Relaxed structures: Cu2TiSeTe2

In Cu2TiSeTe2, a fraction x of the Ti atoms was replaced by Si. Every composition used one cell of 12 atoms with 2 of these sites, and the atoms and the lattice relaxed.

Cu2TiSeTe2 (Cmc21), relaxed in r2SCAN (VASP):
{"group": "Cmc2_1", "cell": {"a": 12.734, "b": 6.452, "c": 6.305}, "sites": [["Cu", "8b", 0.1549, 0.1027, 0.992], ["Se", "4a", 0, 0.2018, 0.8126], ["Te", "8b", 0.1555, 0.2928, 0.3678], ["Ti", "4a", 0, 0.4547, 0.0978]]}

Cu4TiSiSe2Te4 (Cm), relaxed in PBEsol (VASP):
{"group": "Cm", "cell": {"a": 6.784, "b": 12.689, "c": 6.476, "beta": 106.2}, "sites": [["Cu", "4b", 0.0846, 0.1587, 0.4557], ["Cu", "4b", 0.3627, 0.3408, 0.0214], ["Se", "2a", 0.2742, 0, 0.6278], ["Se", "2a", 0.2935, 0.5, 0.1688], ["Si", "2a", 0.0506, 0.5, 0.4546], ["Te", "4b", 0.2543, 0.1658, 0.1368], ["Te", "4b", 0.2737, 0.3337, 0.617], ["Ti", "2a", 0.431, 0, 0.0273]]}
